Relaxed structures: GeSi4

Shear strain was applied to GeSi4 between [11-20] and [1-100]. The strain is the decrease of the right angle between them, in hundredths of a radian. Indices refer to the conventional cell of the ordered crystal (R3m). On the cubic axes of the simpler crystal in which Si and Ge aren't told apart, [11-20] is of the type <110> and [1-100] is of the type <211>. Only the atoms relaxed in the strained cells.

GeSi4 (R3m), +1.12% shear strain between [11-20] and [1-100], relaxed in PBEsol (VASP):
10
Lattice="-1.9176 3.3431 0 -3.8729 -0.0217 0 1.9302 -1.1072 15.8001" pbc="T T T"
Si -1.927 1.107 0.768
Ge -3.864 2.214 1.588
Si -3.857 2.214 3.988
Si -0.003 0 4.756
Si 0.003 0 7.112
Si -1.933 1.107 7.884
Si -1.926 1.107 10.232
Ge -3.864 2.214 11.051
Si -3.857 2.214 13.452
Si -0.003 0 14.219

GeSi4 (R3m), +2.25% shear strain between [11-20] and [1-100], relaxed in PBEsol (VASP):
10
Lattice="-1.8987 3.3322 0 -3.8729 -0.0436 0 1.9239 -1.0962 15.8001" pbc="T T T"
Si -1.918 1.096 0.768
Ge -3.856 2.193 1.588
Si -3.841 2.192 3.988
Si -0.006 0 4.756
Si 0.007 0 7.112
Si -1.93 1.096 7.884
Si -1.918 1.096 10.232
Ge -3.856 2.192 11.051
Si -3.841 2.192 13.452
Si -0.006 0 14.219

GeSi4 (R3m), +3.38% shear strain between [11-20] and [1-100], relaxed in PBEsol (VASP):
10
Lattice="-1.8797 3.3213 0 -3.8729 -0.0655 0 1.9175 -1.0853 15.8001" pbc="T T T"
Si -1.908 1.085 0.768
Ge -3.847 2.171 1.588
Si -3.824 2.17 3.988
Si -0.008 0 4.756
Si 0.011 0 7.112
Si -1.926 1.086 7.884
Si -1.909 1.085 10.232
Ge -3.848 2.17 11.051
Si -3.824 2.17 13.452
Si -0.009 0 14.219
